Relaxed structures: GeTe

Biaxial strain was applied to GeTe in the (0001) plane. Positive strain is tensile. The atoms and the rest of the lattice relaxed, so that the only stress is the imposed one.

GeTe (R3m), -1% biaxial strain in the (0001) plane, relaxed in PBEsol (Quantum ESPRESSO):
{"group": "R3m", "cell": {"a": 4.118, "c": 10.572}, "sites": [["Ge", "3a", 0, 0, 0.0016], ["Te", "3a", 0, 0, 0.4774]]}

GeTe (R3m), -1% biaxial strain in the (0001) plane, relaxed in PBE (VASP):
{"group": "R3m", "cell": {"a": 4.189, "c": 10.992}, "sites": [["Ge", "3a", 0, 0, 0.9953], ["Te", "3a", 0, 0, 0.5257]]}

GeTe (R3m), -2% biaxial strain in the (0001) plane, relaxed in PBEsol (Quantum ESPRESSO):
{"group": "R3m", "cell": {"a": 4.076, "c": 10.67}, "sites": [["Ge", "3a", 0, 0, 0.9983], ["Te", "3a", 0, 0, 0.5227]]}

GeTe (R3m), -2% biaxial strain in the (0001) plane, relaxed in PBE (VASP):
{"group": "R3m", "cell": {"a": 4.146, "c": 11.129}, "sites": [["Ge", "3a", 0, 0, 0.0051], ["Te", "3a", 0, 0, 0.4739]]}

GeTe (R3m), -3% biaxial strain in the (0001) plane, relaxed in PBEsol (Quantum ESPRESSO):
{"group": "R3m", "cell": {"a": 4.035, "c": 10.776}, "sites": [["Ge", "3a", 0, 0, 0.0016], ["Te", "3a", 0, 0, 0.4774]]}

GeTe (R3m), -3% biaxial strain in the (0001) plane, relaxed in PBE (VASP):
{"group": "R3m", "cell": {"a": 4.104, "c": 11.266}, "sites": [["Ge", "3a", 0, 0, 0.9946], ["Te", "3a", 0, 0, 0.5264]]}

GeTe (R3m), -3% biaxial strain in the (0001) plane, relaxed in r2SCAN (VASP):
{"group": "R3m", "cell": {"a": 4.061, "c": 11.489}, "sites": [["Ge", "3a", 0, 0, 0.9916], ["Te", "3a", 0, 0, 0.5294]]}

GeTe (R3m), -3% biaxial strain in the (0001) plane, other dimensions held, relaxed in PBEsol (Quantum ESPRESSO):
{"group": "R3m", "cell": {"a": 4.035, "c": 10.47}, "sites": [["Ge", "3a", 0, 0, 0.9994], ["Te", "3a", 0, 0, 0.4796]]}

GeTe (R3m), -3% biaxial strain in the (0001) plane, other dimensions held, relaxed in PBE (VASP):
{"group": "R3m", "cell": {"a": 4.104, "c": 10.893}, "sites": [["Ge", "3a", 0, 0, 0.9971], ["Te", "3a", 0, 0, 0.5239]]}

GeTe (R3m), -3% biaxial strain in the (0001) plane, other dimensions held, relaxed in r2SCAN (VASP):
{"group": "R3m", "cell": {"a": 4.061, "c": 11.02}, "sites": [["Ge", "3a", 0, 0, 0.9945], ["Te", "3a", 0, 0, 0.5265]]}
